Relaxed structures: Ga4AlP5

Shear strain was applied to Ga4AlP5 between [11-20] and [1-100]. The strain is the decrease of the right angle between them, in hundredths of a radian. Indices refer to the conventional cell of the ordered crystal (R3m). On the cubic axes of the simpler crystal in which Al and Ga aren't told apart, [11-20] is of the type <110> and [1-100] is of the type <211>. Only the atoms relaxed in the strained cells.

Ga4AlP5 (R3m), relaxed in vdW-DF-C09 (SIESTA):
{"group": "R3m", "cell": {"a": 3.885, "c": 47.569}, "sites": [["Al", "3a", 0, 0, 0.0001], ["Ga", "3a", 0, 0, 0.2], ["Ga", "3a", 0, 0, 0.4001], ["Ga", "3a", 0, 0, 0.5999], ["Ga", "3a", 0, 0, 0.8001], ["P", "3a", 0, 0, 0.15], ["P", "3a", 0, 0, 0.35], ["P", "3a", 0, 0, 0.5499], ["P", "3a", 0, 0, 0.7501], ["P", "3a", 0, 0, 0.95]]}

Ga4AlP5 (R3m), +2.25% shear strain between [11-20] and [1-100], relaxed in r2SCAN (VASP):
10
Lattice="-1.9661 -3.3619 0 -1.8909 3.3185 0 1.941 1.1351 -15.7399" pbc="T T T"
P -1.909 1.091 -13.377
Ga 0.018 2.226 -12.585
P 0.031 2.226 -10.227
Ga -0.007 -0.001 -9.443
P 0.007 0 -7.083
Ga -1.922 1.091 -6.298
P -1.909 1.092 -3.939
Ga -1.947 -1.134 -3.152
P -1.934 -1.133 -0.786
Al -0.008 0.002 -0.003

Ga4AlP5 (R3m), +2.25% shear strain between [11-20] and [1-100], relaxed in PBEsol (VASP):
10
Lattice="-1.9621 -3.3551 0 -1.8871 3.3118 0 1.9371 1.1328 -15.7117" pbc="T T T"
P -1.904 1.089 -13.346
Ga 0.019 2.222 -12.559
P 0.032 2.222 -10.206
Ga -0.007 0 -9.425
P 0.007 0 -7.071
Ga -1.919 1.09 -6.289
P -1.906 1.09 -3.935
Ga -1.945 -1.132 -3.152
P -1.93 -1.133 -0.792
Al -0.008 0 -0.001

Ga4AlP5 (R3m), +2.25% shear strain between [11-20] and [1-100], relaxed in vdW-DF-C09 (SIESTA):
10
Lattice="-1.9803 -3.3862 0 -1.9046 3.3425 0 1.955 1.1433 -15.8567" pbc="T T T"
P -1.921 1.099 -13.478
Ga 0.02 2.243 -12.679
P 0.032 2.243 -10.303
Ga -0.007 0 -9.513
P 0.007 0 -7.136
Ga -1.937 1.1 -6.345
P -1.924 1.1 -3.968
Ga -1.963 -1.143 -3.175
P -1.947 -1.144 -0.791
Al -0.008 0 -0.003

Ga4AlP5 (R3m), +4.5% shear strain between [11-20] and [1-100], relaxed in r2SCAN (VASP):
10
Lattice="-2.0036 -3.3836 0 -1.8533 3.2968 0 1.9535 1.1568 -15.7399" pbc="T T T"
P -1.887 1.07 -13.377
Ga 0.04 2.227 -12.585
P 0.064 2.225 -10.227
Ga -0.013 -0.001 -9.443
P 0.012 -0.002 -7.084
Ga -1.918 1.068 -6.299
P -1.893 1.071 -3.94
Ga -1.97 -1.155 -3.153
P -1.938 -1.155 -0.786
Al -0.013 0.003 -0.002

Ga4AlP5 (R3m), +4.5% shear strain between [11-20] and [1-100], relaxed in PBEsol (VASP):
10
Lattice="-1.9996 -3.3768 0 -1.8496 3.2902 0 1.9496 1.1545 -15.7117" pbc="T T T"
P -1.884 1.067 -13.347
Ga 0.037 2.223 -12.559
P 0.064 2.222 -10.207
Ga -0.014 0.001 -9.425
P 0.013 0 -7.071
Ga -1.914 1.069 -6.288
P -1.887 1.068 -3.935
Ga -1.964 -1.154 -3.151
P -1.934 -1.156 -0.792
Al -0.015 0 -0.001

Ga4AlP5 (R3m), +4.5% shear strain between [11-20] and [1-100], relaxed in vdW-DF-C09 (SIESTA):
10
Lattice="-2.0181 -3.4081 0 -1.8667 3.3207 0 1.9677 1.1652 -15.8567" pbc="T T T"
P -1.901 1.077 -13.478
Ga 0.038 2.243 -12.679
P 0.064 2.242 -10.303
Ga -0.014 0 -9.513
P 0.014 0 -7.136
Ga -1.932 1.078 -6.345
P -1.904 1.078 -3.968
Ga -1.983 -1.164 -3.174
P -1.951 -1.166 -0.791
Al -0.016 0 -0.003

Ga4AlP5 (R3m), +6.75% shear strain between [11-20] and [1-100], relaxed in r2SCAN (VASP):
10
Lattice="-2.0412 -3.4053 0 -1.8157 3.2751 0 1.9661 1.1785 -15.7399" pbc="T T T"
P -1.872 1.047 -13.377
Ga 0.054 2.228 -12.585
P 0.094 2.224 -10.228
Ga -0.021 -0.001 -9.443
P 0.02 -0.002 -7.084
Ga -1.911 1.048 -6.298
P -1.872 1.05 -3.94
Ga -1.987 -1.174 -3.152
P -1.941 -1.179 -0.786
Al -0.019 0.001 -0.002

Ga4AlP5 (R3m), +6.75% shear strain between [11-20] and [1-100], relaxed in PBEsol (VASP):
10
Lattice="-2.0371 -3.3985 0 -1.8121 3.2685 0 1.9621 1.1761 -15.7117" pbc="T T T"
P -1.863 1.045 -13.347
Ga 0.057 2.223 -12.559
P 0.095 2.221 -10.207
Ga -0.022 0.001 -9.425
P 0.02 0 -7.071
Ga -1.909 1.048 -6.288
P -1.869 1.046 -3.935
Ga -1.986 -1.175 -3.15
P -1.937 -1.178 -0.792
Al -0.022 0.001 -0.001

Ga4AlP5 (R3m), +6.75% shear strain between [11-20] and [1-100], relaxed in vdW-DF-C09 (SIESTA):
10
Lattice="-2.056 -3.4299 0 -1.8289 3.2988 0 1.9803 1.187 -15.8567" pbc="T T T"
P -1.882 1.054 -13.479
Ga 0.055 2.242 -12.679
P 0.096 2.242 -10.304
Ga -0.022 0.001 -9.513
P 0.021 0 -7.136
Ga -1.926 1.058 -6.344
P -1.884 1.056 -3.968
Ga -2.002 -1.185 -3.174
P -1.956 -1.188 -0.791
Al -0.024 0.001 -0.003
